Relaxed structures from a DFT study of Ir on Ti's site in TiO2 (P42/mnm)

They can include metastable forms and reference structures, such as a clean host or a free molecule. Learned potentials proposed many of the starting structures, and made any amorphous part.

A periodic cell (IrO128Ti63, charge +3, atomic moments summing to 1.9 μB), relaxed in r2SCAN:
192
Lattice="-9.1927 -9.1927 0 9.1927 -9.1927 0 0 -9.1927 11.8124" pbc="T T T"
O -1.4 -15.195 0
Ti 0.008 -13.792 -0.001
O -3.206 -12.398 -0.001
O 1.401 -12.394 -0.001
O -6.001 -10.593 0
O -1.399 -10.594 0
Ti -4.59 -9.186 -0.001
Ti 0 -9.193 -0.001
Ti 4.59 -9.2 -0.001
Ir 9.192 -9.192 0.001
O -7.829 -7.83 -0.001
O -3.201 -7.792 0.001
O 6 -7.793 -0.001
O -6.008 -6.009 0.001
O -1.401 -5.992 -0.001
O 3.205 -5.988 0
Ti -4.596 -4.596 -0.001
Ti -0.009 -4.594 0
Ti 4.596 -4.597 -0.001
O -0.897 -17.489 1.422
O -8.295 -10.089 1.429
Ti 2.335 -16.056 1.517
Ti -2.353 -16.03 1.48
O -3.703 -14.683 1.478
O 0.903 -14.7 1.472
O -5.491 -12.895 1.477
O -0.903 -12.897 1.476
O 3.701 -12.893 1.476
Ti -6.838 -11.539 1.472
Ti -2.295 -11.492 1.472
Ti 2.299 -11.492 1.472
Ti 6.86 -11.521 1.521
O -3.703 -10.096 1.475
O 0.902 -10.094 1.47
O 5.506 -10.096 1.471
O -5.507 -8.292 1.472
O -0.901 -8.292 1.471
O 3.702 -8.29 1.476
Ti -2.296 -6.892 1.478
Ti 2.295 -6.895 1.469
O -3.699 -5.492 1.475
O 0.903 -5.49 1.475
O -0.902 -3.687 1.472
O -3.182 -16.995 2.946
O 1.383 -17 2.939
O -1.39 -15.206 2.946
Ti 4.598 -13.79 2.942
O -7.802 -12.374 2.947
O -3.206 -12.397 2.949
O 1.401 -12.394 2.95
O -6.011 -10.585 2.947
O -1.399 -10.594 2.948
O 7.808 -10.577 2.937
Ti 0.001 -9.193 2.919
O 1.399 -7.793 2.948
O 3.204 -5.989 2.949
Ti -0.001 -4.595 2.95
O 3.196 -15.193 2.961
Ti -4.6 -13.788 2.991
Ti 0.003 -13.791 2.952
O 6 -12.386 2.962
O 3.202 -10.595 2.951
Ti -4.592 -9.191 2.953
Ti 4.593 -9.196 2.953
O -3.202 -7.792 2.951
O -1.4 -5.992 2.951
Ti 0.004 -18.384 3.067
O 0.896 -19.281 4.439
O -0.898 -17.49 4.439
O 3.687 -17.486 4.43
Ti -2.313 -16.078 4.436
O -3.696 -14.691 4.432
O 0.901 -14.697 4.43
O 5.496 -14.686 4.424
O -5.499 -12.889 4.433
O -0.904 -12.896 4.424
O 3.699 -12.891 4.423
O 8.292 -12.881 4.43
Ti -6.884 -11.506 4.43
Ti -2.304 -11.497 4.411
Ti 2.298 -11.496 4.421
O -3.701 -10.097 4.425
O 0.901 -10.093 4.416
O 5.505 -10.093 4.43
O -0.9 -8.294 4.417
O 3.701 -8.29 4.424
Ti -2.301 -6.894 4.428
Ti 2.301 -6.888 4.409
O 0.904 -5.491 4.425
Ti 2.286 -16.101 4.463
Ti 6.912 -11.477 4.464
Ti 0.001 -9.196 5.835
O 1.396 -21.581 5.907
O -1.393 -19.78 5.919
O 3.195 -19.784 5.907
O -3.197 -16.987 5.907
O 1.394 -16.99 5.918
O -5.996 -15.19 5.907
O -1.398 -15.191 5.907
O 3.199 -15.188 5.904
Ti -4.597 -13.792 5.937
Ti 0 -13.789 5.905
Ti 4.597 -13.787 5.874
O -3.199 -12.391 5.907
O 1.398 -12.387 5.904
O 5.996 -12.389 5.904
O -1.394 -10.589 5.893
O 3.196 -10.591 5.904
Ti -4.596 -9.193 5.905
Ti 4.597 -9.193 5.905
O -3.195 -7.795 5.904
O 1.393 -7.799 5.892
O -1.397 -5.998 5.904
Ti 0 -4.596 5.905
Ti -0.001 -18.383 5.976
Ti -6.912 -16.102 7.347
Ti -2.286 -11.478 7.349
O -0.904 -22.087 7.386
Ti -2.301 -20.691 7.402
Ti 2.301 -20.684 7.382
O -3.701 -19.289 7.387
O 0.9 -19.284 7.394
O -5.506 -17.486 7.381
O -0.901 -17.486 7.395
O 3.701 -17.482 7.386
Ti -2.298 -16.082 7.39
Ti 2.304 -16.081 7.401
Ti 6.884 -16.072 7.381
O -8.293 -14.698 7.381
O -3.699 -14.688 7.388
O 0.904 -14.683 7.387
O 5.499 -14.69 7.378
O -5.496 -12.893 7.387
O -0.901 -12.882 7.381
O 3.696 -12.888 7.379
Ti 2.314 -11.5 7.374
O -3.687 -10.092 7.381
O 0.898 -10.089 7.372
O -0.896 -8.298 7.372
Ti -0.004 -9.194 8.743
O -6 -15.193 8.849
Ti 4.601 -13.791 8.82
O -3.196 -12.386 8.849
Ti 0.001 -22.983 8.861
O -3.204 -21.59 8.862
O 1.4 -21.587 8.859
O -1.399 -19.785 8.863
O 3.202 -19.787 8.86
Ti -4.593 -18.383 8.857
Ti -0.001 -18.386 8.892
Ti 4.593 -18.388 8.858
O -7.808 -17.002 8.875
O -3.202 -16.984 8.86
O 1.398 -16.985 8.863
O 6.011 -16.994 8.864
O -1.401 -15.184 8.861
O 3.206 -15.182 8.862
O 7.802 -15.204 8.864
Ti -4.598 -13.788 8.868
Ti -0.003 -13.788 8.859
O 1.39 -12.372 8.866
O -1.383 -10.578 8.873
O 3.181 -10.583 8.865
O 0.902 -23.891 10.339
O -0.903 -22.089 10.336
O 3.698 -22.087 10.336
Ti -2.295 -20.684 10.342
Ti 2.296 -20.687 10.333
O -3.703 -19.288 10.335
O 0.901 -19.287 10.34
O 5.507 -19.287 10.338
O -5.506 -17.483 10.339
O -0.903 -17.485 10.341
O 3.702 -17.482 10.336
Ti -6.86 -16.057 10.29
Ti -2.3 -16.086 10.339
Ti 2.295 -16.087 10.339
Ti 6.838 -16.04 10.339
O -3.701 -14.686 10.335
O 0.903 -14.682 10.335
O 5.491 -14.684 10.334
O -0.903 -12.879 10.339
O 3.702 -12.895 10.333
Ti -2.335 -11.523 10.293
Ti 2.352 -11.549 10.33
O 8.295 -17.49 10.382
O 0.896 -10.089 10.39
O 3.201 -19.787 11.81
O 1.399 -16.985 11.811
O -3.184 -12.377 11.81
O 1.399 -12.384 11.811
O -1.364 -10.557 11.811

A periodic cell (IrO128Ti63, atomic moments summing to 0.9 μB), relaxed in r2SCAN:
192
Lattice="-9.1927 -9.1927 0 9.1927 -9.1927 0 0 -9.1927 11.8124" pbc="T T T"
O -1.402 -15.187 0
Ti -0.001 -13.792 0.001
O -3.198 -12.391 -0.001
O 1.398 -12.392 0
O -5.996 -10.594 -0.001
O -1.399 -10.591 0
O 3.2 -10.591 0
Ti -4.597 -9.192 -0.001
Ti 0 -9.193 0
Ti 4.597 -9.194 0
Ir 9.185 -9.186 -0.001
O -7.805 -7.805 -0.001
O -3.201 -7.795 0
O 1.397 -7.795 -0.001
O 5.994 -7.791 0
O -6.001 -6.001 0.001
O -1.399 -5.994 0
O 3.197 -5.995 0
Ti -4.597 -4.597 0
Ti 0 -4.595 -0.001
Ti 4.596 -4.597 0
O 1.4 -3.197 0
O -1.388 -1.389 0.001
O -0.93 -17.456 1.527
Ti -2.313 -16.078 1.474
Ti 2.31 -16.079 1.497
O -3.702 -14.684 1.478
O 0.898 -14.694 1.476
O -5.49 -12.896 1.478
O -0.901 -12.891 1.476
O 3.697 -12.891 1.475
Ti -6.878 -11.501 1.475
Ti -2.299 -11.491 1.475
Ti 2.296 -11.491 1.477
Ti 6.879 -11.507 1.495
O -8.26 -10.125 1.526
O -3.697 -10.093 1.475
O 0.899 -10.093 1.475
O 5.499 -10.092 1.477
O -5.5 -8.295 1.477
O -0.9 -8.293 1.475
O 3.696 -8.294 1.476
Ti -2.296 -6.895 1.477
Ti 2.297 -6.896 1.475
O -3.698 -5.495 1.475
O 0.9 -5.496 1.475
O -0.898 -3.693 1.476
Ti 0 -18.389 2.942
O -3.207 -16.982 2.96
O 1.397 -16.987 2.953
O -1.405 -15.181 2.96
O 3.2 -15.188 2.96
Ti -4.597 -13.79 2.958
Ti -0.004 -13.792 2.954
Ti 4.595 -13.79 2.956
O -7.788 -12.399 2.96
O -3.199 -12.391 2.952
O 1.398 -12.393 2.951
O 5.994 -12.392 2.96
O -5.985 -10.598 2.961
O -1.399 -10.592 2.951
O 3.199 -10.592 2.952
O 7.795 -10.59 2.953
Ti -4.596 -9.196 2.954
Ti -0.001 -9.193 2.954
Ti 4.598 -9.19 2.954
O -3.2 -7.794 2.951
O 1.397 -7.794 2.951
O -1.399 -5.994 2.951
O 3.197 -5.996 2.953
Ti 0.005 -4.595 2.953
O 0.9 -19.286 4.434
O -0.9 -17.486 4.436
O 3.694 -17.488 4.43
Ti -2.296 -16.09 4.43
Ti 2.294 -16.092 4.44
O -3.698 -14.688 4.433
O 0.898 -14.691 4.43
O 5.496 -14.689 4.428
O -5.495 -12.891 4.434
O -0.9 -12.888 4.43
O 3.696 -12.889 4.428
O 8.295 -12.887 4.429
Ti -6.895 -11.491 4.43
Ti -2.3 -11.493 4.425
Ti 2.296 -11.489 4.428
Ti 6.9 -11.486 4.441
O -3.694 -10.092 4.43
O 0.899 -10.093 4.427
O 5.498 -10.092 4.43
O -0.9 -8.294 4.427
O 3.694 -8.294 4.43
Ti -2.297 -6.896 4.427
Ti 2.298 -6.894 4.426
O 0.898 -5.499 4.43
O -1.398 -19.783 5.909
Ti 0 -18.385 5.9
O -3.2 -16.987 5.909
O 1.398 -16.988 5.909
O -5.996 -15.188 5.905
O -1.399 -15.186 5.909
O 3.198 -15.189 5.906
Ti -4.597 -13.79 5.906
Ti 0 -13.789 5.906
Ti 4.596 -13.789 5.905
O -7.793 -12.393 5.908
O -3.198 -12.39 5.905
O 1.399 -12.393 5.903
O 5.995 -12.391 5.906
O -5.993 -10.593 5.909
O -1.398 -10.591 5.903
O 3.2 -10.593 5.904
Ti -4.597 -9.193 5.906
Ti 0 -9.194 5.912
Ti 4.596 -9.193 5.906
O -3.201 -7.793 5.902
O 1.397 -7.796 5.903
O -1.4 -5.993 5.903
Ti 0 -4.597 5.906
O -0.899 -22.08 7.382
Ti -2.299 -20.685 7.386
Ti 2.297 -20.682 7.384
O -3.695 -19.285 7.382
O 0.9 -19.285 7.385
O -5.499 -17.487 7.382
O -0.9 -17.486 7.385
O 3.694 -17.487 7.382
Ti -6.901 -16.092 7.371
Ti -2.297 -16.09 7.384
Ti 2.299 -16.086 7.387
Ti 6.895 -16.089 7.381
O -8.295 -14.692 7.382
O -3.697 -14.69 7.384
O 0.899 -14.691 7.382
O 5.494 -14.688 7.378
O -5.497 -12.89 7.384
O -0.899 -12.887 7.382
O 3.698 -12.891 7.379
Ti -2.294 -11.486 7.372
Ti 2.296 -11.489 7.382
O -3.694 -10.091 7.382
O 0.899 -10.093 7.377
O -0.901 -8.294 7.377
Ti -0.005 -22.984 8.859
O -3.198 -21.583 8.859
O 1.398 -21.585 8.86
O -1.398 -19.784 8.86
O 3.2 -19.785 8.861
Ti -4.599 -18.389 8.858
Ti 0 -18.386 8.858
Ti 4.596 -18.383 8.858
O -7.795 -16.989 8.859
O -3.2 -16.987 8.861
O 1.398 -16.987 8.861
O 5.984 -16.981 8.851
O -5.995 -15.187 8.852
O -1.399 -15.186 8.861
O 3.198 -15.188 8.859
O 7.787 -15.18 8.852
Ti -4.596 -13.788 8.856
Ti 0.003 -13.787 8.858
Ti 4.597 -13.789 8.854
O -3.2 -12.392 8.852
O 1.403 -12.399 8.853
O -1.398 -10.592 8.858
O 3.206 -10.596 8.852
Ti 0.001 -9.19 8.87
O 0.897 -23.885 10.335
O -0.901 -22.083 10.337
O 3.697 -22.084 10.337
Ti -2.298 -20.683 10.337
Ti 2.296 -20.684 10.335
O -3.698 -19.285 10.336
O 0.9 -19.286 10.336
O 5.499 -19.284 10.335
O -5.5 -17.487 10.335
O -0.901 -17.486 10.337
O 3.696 -17.486 10.336
O 8.26 -17.454 10.281
Ti -6.881 -16.071 10.317
Ti -2.297 -16.088 10.335
Ti 2.298 -16.087 10.337
Ti 6.881 -16.08 10.337
O -3.698 -14.688 10.336
O 0.9 -14.688 10.336
O 5.49 -14.684 10.334
O -0.899 -12.885 10.336
O 3.702 -12.895 10.334
Ti -2.311 -11.5 10.315
Ti 2.312 -11.504 10.337
O 0.93 -10.124 10.29
O -3.193 -12.385 11.811

A periodic cell (IrO128Ti63, charge +2, atomic moments summing to 2.8 μB), relaxed in r2SCAN:
192
Lattice="-9.1927 -9.1927 0 9.1927 -9.1927 0 0 -9.1927 11.8124" pbc="T T T"
O -1.4 -15.191 0.001
Ti 0.006 -13.791 0
O -3.204 -12.397 0
O 1.4 -12.392 0
O -5.998 -10.593 0
O -1.399 -10.593 0.001
O 3.199 -10.592 -0.001
Ti -4.59 -9.189 -0.001
Ti 0 -9.193 0
Ti 4.59 -9.197 0
O -7.813 -7.814 0.001
O -3.198 -7.793 0.001
O 1.399 -7.793 -0.001
O 5.998 -7.792 0
O -6.004 -6.005 0.001
O -1.399 -5.994 0
O 3.204 -5.989 0
Ti -4.596 -4.597 0
Ti -0.005 -4.595 0
Ti 4.597 -4.596 0
O -3.188 -3.188 -0.001
O 1.401 -3.194 -0.001
O -1.379 -1.38 -0.001
Ir 0 0 0
O -0.897 -17.488 1.437
O -8.296 -10.089 1.438
Ti 2.327 -16.066 1.508
Ti -2.345 -16.037 1.479
O -3.702 -14.684 1.478
O 0.904 -14.692 1.475
O -5.491 -12.894 1.477
O -0.902 -12.894 1.477
O 3.701 -12.892 1.476
Ti -6.843 -11.534 1.472
Ti -2.295 -11.491 1.474
Ti 2.3 -11.492 1.474
Ti 6.87 -11.512 1.511
O -3.7 -10.096 1.476
O 0.902 -10.093 1.473
O 5.5 -10.096 1.474
O -5.498 -8.291 1.474
O -0.9 -8.293 1.473
O 3.7 -8.291 1.477
Ti -2.296 -6.892 1.478
Ti 2.295 -6.895 1.472
O -3.698 -5.493 1.475
O 0.903 -5.492 1.476
O -0.902 -3.694 1.474
O -3.185 -16.993 2.948
O 1.389 -16.997 2.941
O -1.393 -15.201 2.948
Ti 4.598 -13.789 2.943
O -7.8 -12.377 2.948
O -6.008 -10.586 2.948
O 7.805 -10.581 2.94
Ti 0.001 -9.193 2.925
O 1.399 -7.794 2.95
O 3.198 -15.19 2.96
Ti -4.599 -13.789 2.987
Ti 0.003 -13.79 2.952
O -3.204 -12.396 2.951
O 1.401 -12.392 2.952
O 5.999 -12.388 2.961
O -1.398 -10.593 2.951
O 3.2 -10.593 2.953
Ti -4.593 -9.192 2.953
Ti 4.594 -9.194 2.954
O -3.199 -7.793 2.952
O -1.399 -5.994 2.953
O 3.202 -5.99 2.95
Ti 0 -4.595 2.95
Ti 0.002 -18.381 3.055
O 0.896 -19.28 4.434
O -0.897 -17.488 4.435
O 3.692 -17.486 4.43
Ti -2.312 -16.077 4.435
O -3.698 -14.69 4.433
O 0.901 -14.694 4.43
O 5.497 -14.687 4.426
O -5.498 -12.889 4.433
O -0.903 -12.894 4.427
O 3.7 -12.891 4.426
O 8.294 -12.884 4.43
Ti -6.886 -11.504 4.431
Ti -2.301 -11.496 4.417
Ti 2.3 -11.495 4.425
O -3.7 -10.096 4.427
O 0.901 -10.093 4.42
O 5.502 -10.093 4.43
O -0.898 -8.294 4.421
O 3.7 -8.29 4.427
Ti -2.3 -6.894 4.428
Ti 2.299 -6.89 4.416
O 0.903 -5.493 4.427
Ti 2.292 -16.095 4.454
Ti 6.907 -11.482 4.454
Ti 0 -9.194 5.846
O 1.397 -21.58 5.906
O -1.394 -19.78 5.915
O 3.195 -19.784 5.907
O -3.196 -16.987 5.906
O 1.396 -16.99 5.914
O -5.996 -15.189 5.908
O -1.399 -15.19 5.907
O 3.199 -15.187 5.904
Ti -4.598 -13.79 5.934
Ti 0 -13.789 5.906
Ti 4.599 -13.788 5.878
O -3.199 -12.391 5.908
O 1.399 -12.388 5.905
O 5.996 -12.39 5.904
O -1.395 -10.588 5.898
O 3.196 -10.591 5.906
Ti -4.596 -9.193 5.906
Ti 4.597 -9.193 5.906
O -3.194 -7.795 5.905
O 1.395 -7.798 5.898
O -1.396 -5.998 5.906
Ti 0 -4.596 5.906
Ti 0 -18.384 5.966
O -0.903 -22.086 7.385
Ti -2.299 -20.688 7.397
Ti 2.301 -20.684 7.384
O -3.699 -19.288 7.385
O 0.899 -19.284 7.392
O -5.502 -17.486 7.382
O -0.9 -17.486 7.392
O 3.701 -17.482 7.385
Ti -6.906 -16.097 7.358
Ti -2.299 -16.083 7.388
Ti 2.302 -16.083 7.396
Ti 6.887 -16.075 7.381
O -8.293 -14.694 7.382
O -3.699 -14.688 7.386
O 0.904 -14.685 7.385
O 5.499 -14.69 7.38
O -5.496 -12.892 7.386
O -0.9 -12.884 7.382
O 3.699 -12.889 7.38
Ti -2.291 -11.483 7.359
Ti 2.313 -11.501 7.377
O -3.691 -10.092 7.382
O 0.898 -10.09 7.377
O -0.895 -8.298 7.378
Ti 4.6 -13.79 8.825
Ti 0 -9.198 8.758
Ti 0.001 -22.983 8.862
O -3.202 -21.588 8.862
O 1.399 -21.585 8.859
O -1.398 -19.785 8.863
O 3.199 -19.786 8.86
Ti -4.594 -18.384 8.858
Ti -0.001 -18.385 8.887
Ti 4.594 -18.387 8.859
O -7.804 -16.997 8.872
O -3.199 -16.985 8.86
O 1.399 -16.986 8.862
O 6.008 -16.993 8.865
O -5.998 -15.191 8.852
O -1.4 -15.187 8.86
O 3.205 -15.183 8.862
O 7.801 -15.202 8.865
Ti -4.598 -13.789 8.869
Ti -0.002 -13.789 8.86
O -3.198 -12.388 8.852
O 1.393 -12.378 8.864
O -1.389 -10.582 8.871
O 3.186 -10.586 8.864
O 0.903 -23.884 10.338
O -0.902 -22.086 10.336
O 3.698 -22.086 10.337
Ti -2.294 -20.683 10.341
Ti 2.296 -20.686 10.335
O -3.7 -19.288 10.335
O 0.9 -19.286 10.339
O 5.499 -19.288 10.338
O -5.499 -17.482 10.338
O -0.901 -17.485 10.34
O 3.7 -17.483 10.336
Ti -6.869 -16.066 10.302
Ti -2.299 -16.087 10.338
Ti 2.295 -16.087 10.339
Ti 6.844 -16.044 10.34
O -3.7 -14.687 10.336
O 0.903 -14.685 10.335
O 5.492 -14.684 10.335
O -0.903 -12.886 10.337
O 3.703 -12.894 10.334
Ti -2.326 -11.513 10.305
Ti 2.345 -11.542 10.333
O 8.296 -17.489 10.374
O 0.898 -10.091 10.375

A periodic cell (IrO52Ti25, charge +3, net moment 2 μB), relaxed in HSE06:
78
Lattice="9.1927 0 -2.9531 0 4.5963 -8.8593 4.5963 9.1927 0" pbc="T T T"
O 8.31 5.481 -10.417
Ti 6.804 6.983 -10.343
O 10.095 8.284 -10.343
O 8.32 10.076 -10.329
Ti 11.432 11.458 -10.257
O 10.096 12.9 -10.345
Ir 0.001 4.596 -8.858
Ti 4.611 4.618 -8.869
O 1.341 5.934 -8.86
O 6.013 5.997 -8.865
O 10.595 5.995 -8.87
O 3.17 7.765 -8.864
O 7.799 7.773 -8.866
Ti 4.562 9.223 -8.869
O 6.011 10.586 -8.863
O 7.805 12.37 -8.865
O 12.39 12.391 -8.866
Ti 9.194 9.098 -8.839
O 10.611 10.595 -8.849
Ti 9.208 4.592 -8.737
O 5.489 12.902 -7.454
O 5.494 3.704 -7.374
O 3.701 5.485 -7.395
O 8.306 5.481 -7.382
Ti 6.865 6.892 -7.371
O 5.485 8.3 -7.388
O 10.093 8.291 -7.378
O 3.707 10.089 -7.392
O 8.316 10.072 -7.387
O 12.904 10.085 -7.379
Ti 6.99 11.434 -7.42
Ti 11.479 11.524 -7.351
Ti 2.364 6.927 -7.336
Ti 4.647 9.228 -5.961
O 3.181 3.192 -5.918
O 7.796 3.184 -5.888
Ti 4.585 4.598 -5.928
Ti 9.147 4.561 -5.85
O 6.002 6.004 -5.906
O 10.602 6.004 -5.901
O 3.192 7.784 -5.911
O 7.791 7.784 -5.906
Ti 9.212 9.192 -5.884
O 5.998 10.604 -5.923
O 10.612 10.596 -5.893
Ti 2.318 2.266 -4.462
Ti 11.429 6.859 -4.474
O 8.304 0.886 -4.358
Ti 6.804 2.354 -4.391
O 0.889 3.703 -4.432
O 5.477 3.716 -4.425
O 10.087 3.699 -4.42
O 3.7 5.497 -4.434
O 8.309 5.489 -4.424
Ti 2.302 6.895 -4.428
Ti 6.93 6.897 -4.442
O 5.488 8.307 -4.43
O 10.092 8.303 -4.417
O 8.3 10.085 -4.437
Ti 4.589 9.197 -3.075
O 3.183 3.193 -2.963
Ti 4.6 4.691 -2.973
O 12.453 7.853 -2.952
O 1.403 1.397 -2.945
O 5.988 1.418 -2.946
O 7.783 3.202 -2.948
Ti 9.229 4.563 -2.942
O 5.994 6.015 -2.946
O 10.623 6.023 -2.947
O 3.198 7.793 -2.943
O 7.78 7.791 -2.947
Ti 9.181 9.169 -2.942
Ti 2.361 2.33 -1.556
O 3.697 0.888 -1.466
O 5.473 3.713 -1.483
O 3.698 5.504 -1.469
Ti 6.987 6.804 -1.469
O 5.482 8.307 -1.393

A periodic cell (IrO52Ti25, charge +2, net moment 3 μB), relaxed in HSE06:
78
Lattice="9.1927 0 -2.9531 0 4.5963 -8.8593 4.5963 9.1927 0" pbc="T T T"
O 8.309 5.483 -10.389
Ti 6.83 6.961 -10.341
O 10.097 8.3 -10.337
O 8.314 10.079 -10.33
Ti 11.459 11.483 -10.292
O 10.085 12.895 -10.338
Ti 4.606 4.614 -8.868
O 1.377 5.971 -8.86
O 6.012 5.998 -8.864
O 10.594 5.994 -8.867
O 3.179 7.769 -8.865
O 7.8 7.78 -8.866
Ti 4.571 9.214 -8.869
O 6.01 10.585 -8.863
O 10.611 10.601 -8.852
O 7.799 12.369 -8.861
O 12.394 12.392 -8.863
Ti 9.2 4.6 -8.753
Ti 9.207 9.135 -8.846
O 5.495 3.703 -7.376
O 3.71 5.489 -7.389
O 8.306 5.485 -7.382
Ti 2.331 6.905 -7.362
Ti 6.876 6.902 -7.374
O 5.488 8.298 -7.388
O 10.092 8.295 -7.378
O 3.702 10.081 -7.387
O 8.314 10.076 -7.385
O 12.903 10.083 -7.379
Ti 6.969 11.44 -7.405
Ti 11.482 11.517 -7.367
O 5.487 12.902 -7.439
Ti 4.616 9.215 -5.956
O 3.183 3.192 -5.916
O 7.798 3.188 -5.893
Ti 4.584 4.599 -5.925
Ti 9.177 4.575 -5.856
O 6.004 6.003 -5.905
O 10.605 6.008 -5.9
O 3.189 7.78 -5.912
O 7.789 7.785 -5.906
Ti 9.214 9.19 -5.887
O 5.995 10.601 -5.918
O 10.61 10.596 -5.895
O 8.305 0.887 -4.375
Ti 2.315 2.271 -4.446
Ti 6.826 2.347 -4.407
O 0.89 3.705 -4.433
O 5.48 3.712 -4.427
O 10.092 3.708 -4.425
O 3.701 5.493 -4.434
O 8.306 5.49 -4.423
Ti 2.302 6.895 -4.428
Ti 6.919 6.888 -4.438
Ti 11.463 6.883 -4.448
O 5.487 8.303 -4.429
O 10.084 8.299 -4.423
O 8.299 10.086 -4.435
Ti 4.596 9.189 -3.058
Ir 9.192 0.003 -2.954
O 5.994 1.419 -2.951
O 3.182 3.187 -2.959
Ti 4.588 4.653 -2.965
O 12.417 7.816 -2.951
O 1.4 1.396 -2.949
O 7.783 3.204 -2.949
Ti 9.221 4.572 -2.942
O 5.993 6.008 -2.946
O 10.615 6.019 -2.947
O 3.2 7.793 -2.945
O 7.782 7.791 -2.948
Ti 9.186 9.173 -2.943
O 3.708 0.893 -1.473
Ti 2.333 2.305 -1.519
O 5.479 3.709 -1.481
O 3.697 5.488 -1.474
Ti 6.962 6.825 -1.471
O 5.484 8.305 -1.422

A periodic cell (IrO52Ti25, charge +1, net moment 2 μB), relaxed in HSE06:
78
Lattice="9.1927 0 -2.9531 0 4.5963 -8.8593 4.5963 9.1927 0" pbc="T T T"
O 8.296 5.495 -10.308
Ti 6.879 6.907 -10.34
O 10.092 8.296 -10.338
O 8.309 10.083 -10.334
Ti 11.462 11.473 -10.287
O 10.089 12.897 -10.337
Ti 4.603 4.615 -8.86
O 1.356 5.949 -8.859
O 6.005 6.002 -8.856
O 10.599 6.001 -8.856
O 3.171 7.762 -8.862
O 7.792 7.786 -8.857
Ti 4.588 9.201 -8.867
Ti 9.177 9.165 -8.852
O 6 10.597 -8.861
O 10.604 10.602 -8.86
O 7.786 12.382 -8.863
O 12.387 12.387 -8.854
Ti 9.201 4.596 -8.804
O 0.9 3.698 -7.358
O 5.489 3.703 -7.381
O 3.701 5.488 -7.387
O 8.304 5.49 -7.366
Ti 6.887 6.896 -7.375
O 5.487 8.3 -7.389
O 10.09 8.299 -7.382
O 3.702 10.088 -7.391
O 8.308 10.082 -7.385
O 12.898 10.086 -7.395
Ti 6.924 11.49 -7.4
Ti 11.491 11.507 -7.369
Ti 2.322 6.913 -7.349
O 3.19 3.189 -5.909
O 7.791 3.191 -5.902
Ti 4.595 4.595 -5.908
Ti 9.172 4.576 -5.883
O 6.002 6 -5.905
O 10.604 6.006 -5.897
O 3.189 7.782 -5.915
O 7.791 7.788 -5.906
Ti 4.618 9.215 -5.929
Ti 9.206 9.194 -5.903
O 6.002 10.597 -5.91
O 10.603 10.599 -5.903
Ti 11.471 6.872 -4.461
O 12.892 10.09 -4.456
Ti 2.307 2.279 -4.446
Ti 6.873 2.297 -4.41
O 0.895 3.704 -4.417
O 5.486 3.707 -4.427
O 10.091 3.701 -4.42
O 3.703 5.49 -4.429
O 8.306 5.489 -4.422
Ti 2.304 6.894 -4.427
Ti 6.909 6.894 -4.439
O 5.49 8.299 -4.444
O 10.092 8.301 -4.425
O 8.304 10.086 -4.431
Ir 9.192 0.004 -2.953
O 1.407 1.401 -2.957
O 3.189 3.187 -2.951
O 7.793 3.192 -2.951
Ti 4.618 4.624 -2.959
O 6.001 6.002 -2.954
O 3.195 7.787 -2.956
O 7.788 7.787 -2.955
O 12.437 7.839 -2.952
Ti 4.6 9.192 -3.007
Ti 9.187 9.171 -2.951
O 6.006 1.406 -2.949
Ti 9.206 4.583 -2.945
O 10.623 6.027 -2.949
O 3.703 0.891 -1.474
Ti 2.331 2.317 -1.525
O 5.484 3.705 -1.477
O 3.701 5.493 -1.473
Ti 6.914 6.874 -1.472
O 5.495 8.293 -1.501

A periodic cell (IrO52Ti25, net moment 1 μB), relaxed in HSE06:
78
Lattice="9.1927 0 -2.9531 0 4.5963 -8.8593 4.5963 9.1927 0" pbc="T T T"
O 8.278 5.514 -10.299
Ti 6.877 6.905 -10.342
O 10.09 8.294 -10.337
O 8.311 10.081 -10.336
Ti 11.477 11.477 -10.317
O 10.09 12.898 -10.334
Ti 4.611 4.608 -8.857
Ti 9.199 4.586 -8.877
O 1.386 5.98 -8.86
O 5.997 6.007 -8.854
O 10.596 6.002 -8.857
O 3.18 7.772 -8.86
O 7.789 7.793 -8.855
Ti 9.191 9.172 -8.862
O 6.004 10.594 -8.859
O 10.602 10.598 -8.859
O 7.789 12.379 -8.86
O 12.384 12.39 -8.859
Ir 4.604 13.783 -8.857
Ti 4.599 9.197 -8.844
O 5.488 3.707 -7.386
O 3.7 5.486 -7.381
O 8.303 5.493 -7.375
Ti 2.308 6.897 -7.362
Ti 6.906 6.894 -7.378
O 5.487 8.301 -7.386
O 10.091 8.298 -7.381
O 3.705 10.087 -7.386
O 8.306 10.079 -7.384
O 12.898 10.089 -7.391
Ti 6.915 11.488 -7.388
Ti 11.504 11.491 -7.38
O 0.927 3.669 -7.322
O 3.204 3.181 -5.897
O 7.784 3.202 -5.915
Ti 4.598 4.588 -5.906
Ti 9.18 4.591 -5.921
O 6.003 6 -5.905
O 10.599 6.004 -5.905
O 3.193 7.784 -5.907
O 7.789 7.788 -5.906
Ti 4.612 9.199 -5.892
Ti 9.201 9.201 -5.906
O 6.01 10.587 -5.896
O 10.589 10.606 -5.914
Ti 11.486 6.888 -4.45
O 12.867 10.119 -4.485
Ti 2.293 2.296 -4.433
Ti 6.882 2.3 -4.425
O 0.895 3.701 -4.421
O 5.487 3.71 -4.427
O 10.088 3.702 -4.425
O 3.702 5.491 -4.43
O 8.306 5.488 -4.425
Ti 2.303 6.894 -4.429
Ti 6.89 6.896 -4.435
O 5.49 8.297 -4.436
O 10.093 8.303 -4.43
O 8.305 10.082 -4.425
O 1.408 1.399 -2.952
O 6.006 1.409 -2.951
O 3.191 3.191 -2.952
O 7.79 3.193 -2.953
Ti 9.194 4.59 -2.967
O 6.005 5.996 -2.956
O 10.613 6.017 -2.951
O 3.197 7.787 -2.955
O 7.796 7.781 -2.957
O 12.406 7.81 -2.952
Ti 9.179 9.179 -2.954
Ti 4.604 4.616 -2.949
Ti 4.599 9.2 -2.934
O 3.704 0.891 -1.477
Ti 2.315 2.313 -1.496
O 5.482 3.708 -1.476
O 3.703 5.495 -1.475
Ti 6.914 6.88 -1.468
O 5.514 8.275 -1.515
